Sc3SnTe2 (Immm)

Sc3SnTe2 was derived from Sc3SiSe2 (Immm) by replacing Se by Te, then replacing Si by Sn.

We optimised the atoms and lattice with plane-wave r2SCAN in our DFT code, keeping the symmetry. For comparison we relaxed it with the hybrid HSE06 (our DFT code), PBEsol (our DFT code) and the machine-learned potential PET-OMAD-S.

Computing times, on virtual CPUs of a shared AMD EPYC server
Method | k-points | One run
r2SCAN (our DFT code) | 9×9×9 | 89 s on 1 CPU
r2SCAN (VASP) | 9×9×9 | not given
PBEsol (our DFT code) | 9×9×9 | 46 s on 1 CPU
SCAN (VASP) | 9×9×9 | not given
HSE06 (our DFT code) | 7×7×7 | 56 s on 6 CPUs
PET-OMAD-S | n/a | under 1 s on 1 CPU
One run is the wall time to compute the 6-atom cell from scratch, at fixed geometry with those k-points, plus any analysis of its bands, orbitals and charges, which differs between methods.

HSE06 tends to make a metal's bands too wide and its moments too large, so a GGA is often nearer to measurement. The density of states is a broadened average over interpolated bands, and can be 20% or more from the value at the Fermi level itself.

Property | r2SCAN | HSE06 | PBEsol | PET-OMAD-S
Formation energy (eV/atom) | −1.153 | −1.134 | −1.037 | −1.062
Volume per atom (Å³) | 25.62 | 25.32 | 24.54 | 24.55
Bulk modulus (GPa) | n/a | 67 | 68 | 67
Density of states at E_F (states/eV per atom) | 0.41 | 0.31 | 0.41 | n/a
Shear modulus (GPa) | n/a | 40 | 38 | 40
Debye temperature from elasticity (K) | n/a | 301 | 292 | 300
Highest phonon at Γ (cm⁻¹) | 215 | 221 | 222 | 231

It has no band gap in r2SCAN, and the states at the Fermi level are mainly Sc d. It has none in HSE06 either.

At 0 K, r2SCAN finds no imaginary vibration at the zone centre.

The crystal is orthorhombic (Immm). Its primitive cell in JSON:
{"lattice_angstrom": [[-4.168, 0.0, 0.0], [0.0, 5.877, 0.0], [-2.084, 2.9385, -6.2758]], "species": ["Sn", "Sc", "Sc", "Sc", "Te", "Te"], "fractional": [[0.0, 0.5, 0.0], [0.0, 0.0, 0.0], [0.3426, 0.3426, 0.3147], [0.6574, 0.6574, 0.6853], [0.6692, 0.1692, 0.6616], [0.3308, 0.8308, 0.3384]]}